Relaxed structures: CsNa2As

In CsNa2As, every As atom was replaced by P, Sb or Bi. Each began in the structure of CsNa2As, and the atoms and the lattice relaxed within its symmetry.

CsNa2As (R-3m), relaxed in PBEsol (VASP):
{"group": "R-3m", "cell": {"a": 5.04, "c": 18.213}, "sites": [["As", "3b", 0, 0, 0.5], ["Cs", "3a", 0, 0, 0], ["Na", "6c", 0, 0, 0.1982]]}

CsNa2As (R-3m), relaxed in r2SCAN (GPAW):
{"group": "R-3m", "cell": {"a": 5.063, "c": 18.665}, "sites": [["As", "3b", 0, 0, 0.5], ["Cs", "3a", 0, 0, 0], ["Na", "6c", 0, 0, 0.1954]]}

CsNa2As (R-3m), relaxed in HSEsol (VASP):
{"group": "R-3m", "cell": {"a": 5.019, "c": 18.192}, "sites": [["As", "3b", 0, 0, 0.5], ["Cs", "3a", 0, 0, 0], ["Na", "6c", 0, 0, 0.1974]]}

CsNa2As (R-3m), relaxed in PBEsol+D3 (SIESTA):
{"group": "R-3m", "cell": {"a": 5.004, "c": 17.493}, "sites": [["As", "3b", 0, 0, 0.5], ["Cs", "3a", 0, 0, 0], ["Na", "6c", 0, 0, 0.2022]]}

CsNa2P (R-3m), unstable to distortion according to a learned potential, relaxed in HSEsol (VASP):
{"group": "R-3m", "cell": {"a": 4.903, "c": 18.01}, "sites": [["Cs", "3a", 0, 0, 0], ["Na", "6c", 0, 0, 0.1965], ["P", "3b", 0, 0, 0.5]]}

CsNa2Sb (R-3m), relaxed in HSEsol (VASP):
{"group": "R-3m", "cell": {"a": 5.318, "c": 18.266}, "sites": [["Cs", "3a", 0, 0, 0], ["Na", "6c", 0, 0, 0.2012], ["Sb", "3b", 0, 0, 0.5]]}

CsNa2Bi (R-3m), relaxed in HSEsol (VASP):
{"group": "R-3m", "cell": {"a": 5.411, "c": 18.289}, "sites": [["Bi", "3b", 0, 0, 0.5], ["Cs", "3a", 0, 0, 0], ["Na", "6c", 0, 0, 0.2017]]}

CsNa2Bi (R-3m), relaxed in HSE06 (VASP):
{"group": "R-3m", "cell": {"a": 5.456, "c": 19.0}, "sites": [["Bi", "3b", 0, 0, 0.5], ["Cs", "3a", 0, 0, 0], ["Na", "6c", 0, 0, 0.198]]}

CsNa2P (R-3m), held on the lattice of CsNa2As, relaxed in PBEsol (VASP):
{"group": "R-3m", "cell": {"a": 5.04, "c": 18.214}, "sites": [["Cs", "3a", 0, 0, 0], ["Na", "6c", 0, 0, 0.1958], ["P", "3b", 0, 0, 0.5]]}

CsNa2P (R-3m), held on the lattice of CsNa2As, relaxed in HSEsol (VASP):
{"group": "R-3m", "cell": {"a": 5.019, "c": 18.194}, "sites": [["Cs", "3a", 0, 0, 0], ["Na", "6c", 0, 0, 0.1949], ["P", "3b", 0, 0, 0.5]]}
